Crystal record: LaRhF6 (Fm-3m)

The starting structure is a calculated one from the Alexandria database (agm002389840).

How was it computed?
We optimised the atoms and lattice with plane-wave HSE06 in VASP, keeping the symmetry. For comparison we relaxed it with r2SCAN (VASP) and the machine-learned potential SevenNet-0+D3(BJ).

Computing times, on virtual CPUs of a shared Intel Xeon server
Method | k-points | One run
HSE06 (VASP) | 3×3×3 | not given
r2SCAN (VASP) | 6×6×6 | not given
rSCAN (GPAW) | 6×6×6 | 10 min on 6 CPUs
DD-r2SCANH (VASP) | 3×3×3 | not given
SevenNet-0+D3(BJ) | n/a | under 1 s on 1 CPU
One run is the wall time to compute the 8-atom cell from scratch, at fixed geometry with those k-points, plus any analysis of its bands, orbitals and charges, which differs between methods. One run of DD-r2SCANH (VASP) leaves out the run for its permittivity. Semilocal runs correct the energies, forces and stresses of HSE06 (VASP) for a coarse k-mesh, and a single run's time leaves them out.

Optical values are for the mean permittivity over polarisations, from direct transitions, broadened by 0.1 eV or more, and lack excitons, local fields and phonons. They have a k-mesh of their own (12×12×12), which can leave them a few per cent off. For HSE06 they come from its own bands, often on a coarser mesh. The onset of absorption is not the band gap. In tests on known crystals, it was typically 23% too low in PBEsol and 8% too low in r2SCAN, but 9% too high with the hybrid HSE06. In tests on transparent crystals, the index at 589 nm was typically 11% too high in PBEsol and 6% too high in r2SCAN, and 3 or 4% off with the hybrid HSE06. The HSE06 k-mesh is coarse, which can put its gap about 0.05 eV off.

Where are the atoms?
Cubic, Fm-3m (No. 225), with a = 8.566 Å
F 24e (0, 0, 0.270)
Rh 4b (0, 0, 1/2)
La 4a (0, 0, 0)

What does the calculation predict?
Property | Method and value
Band gap (eV) | HSE06 gives 4.42, r2SCAN gives 2.45
Formation energy (eV/atom) | HSE06 gives −3.081, r2SCAN gives −3.080, SevenNet-0+D3(BJ) gives −2.704
Volume per atom (Å³) | HSE06 gives 19.64, r2SCAN gives 19.74, SevenNet-0+D3(BJ) gives 19.82
Onset of strong absorption (10 per μm), in eV | HSE06 gives 7.61, r2SCAN gives 5.92
Reflectance at 589 nm (%) | HSE06 gives 3.6, r2SCAN gives 4.9
Refractive index at 589 nm | HSE06 gives 1.47, r2SCAN gives 1.57

In HSE06 the gap is nearly direct; the conduction edge is mainly Rh d. The hybrid DD-r2SCANH in the program VASP disagrees on the band gap, giving 7.51 eV. The Bethe-Salpeter method HSE06+BSE in the program VASP has no result, as its attraction between an electron and a hole came out nearly as large as the gap, or larger. PBEsol+DMFT in the program w2dynamics has no result, as its self-consistent loop didn't settle.

What is known of its stability?
At 0 K, PBEsol in the program GPAW finds a vibration that is very soft or unstable.